Relaxed structures: Ga6As3PSb2

Biaxial strain was applied to Ga6As3PSb2 in the (001) plane. Positive strain is tensile. Indices refer to the conventional cell of the ordered crystal (P1). The atoms and the rest of the lattice relaxed, so that the only stress is the imposed one.

Ga6As3PSb2 (P1), -1.5% biaxial strain in the (001) plane, relaxed in PBEsol (VASP):
12
Lattice="6.9606 -0.0003 -0.0035 -2.3182 -0.0007 6.7138 3.4797 -6.0273 -0.0015" pbc="T T T"
Ga 10.326 -6.019 0.075
As 2.318 -3.974 0.849
Sb 2.333 -0.01 0.85
As 5.789 -2.027 0.85
Ga 2.352 -3.86 3.32
Ga 5.908 -2.119 3.328
Ga 2.186 -0.068 3.442
Sb 8.132 -6.024 4.202
As 4.641 -4.011 4.2
P 1.158 -2.038 4.202
Ga 1.214 -2.109 6.594
Ga 4.695 -3.909 6.662

Ga6As3PSb2 (P1), +1.5% biaxial strain in the (001) plane, relaxed in PBEsol (VASP):
12
Lattice="7.1726 -0.0003 -0.0041 -2.3892 -0.0006 6.6195 3.5857 -6.2108 -0.0019" pbc="T T T"
Ga 10.639 -6.203 0.086
As 2.392 -4.1 0.82
As 5.975 -2.086 0.821
Sb 2.393 -0.009 0.807
Ga 2.421 -3.979 3.296
Ga 6.09 -2.181 3.303
Ga 2.251 -0.07 3.407
Sb 8.37 -6.208 4.111
As 4.787 -4.135 4.123
P 1.199 -2.097 4.131
Ga 1.251 -2.172 6.53
Ga 4.838 -4.032 6.59

Ga6As3PSb2 (P1), +3% biaxial strain in the (001) plane, relaxed in PBEsol (VASP):
12
Lattice="7.2786 -0.0003 -0.0034 -2.4238 -0.0005 6.5763 3.6387 -6.3026 -0.0017" pbc="T T T"
Ga 10.797 -6.294 0.095
As 2.428 -4.162 0.807
As 6.066 -2.116 0.807
Sb 2.424 -0.008 0.79
Ga 2.456 -4.039 3.285
Ga 6.18 -2.213 3.291
Ga 2.287 -0.071 3.393
Sb 8.492 -6.3 4.073
As 4.859 -4.197 4.088
P 1.219 -2.126 4.098
Ga 1.269 -2.202 6.497
Ga 4.909 -4.092 6.558

Ga6As3PSb2 (P1), +3% biaxial strain in the (001) plane, other dimensions held, relaxed in PBEsol (VASP):
12
Lattice="7.2786 -0.0003 -0.0027 -2.4231 -0.0006 6.6651 3.6387 -6.3026 -0.0013" pbc="T T T"
Ga 10.8 -6.294 0.092
As 2.428 -4.162 0.822
As 6.066 -2.116 0.823
Sb 2.427 -0.008 0.812
Ga 2.455 -4.039 3.322
Ga 6.178 -2.212 3.329
Ga 2.287 -0.071 3.434
Sb 8.493 -6.3 4.141
As 4.859 -4.196 4.15
P 1.218 -2.127 4.157
Ga 4.91 -4.092 6.64
Ga 1.269 -2.202 6.579
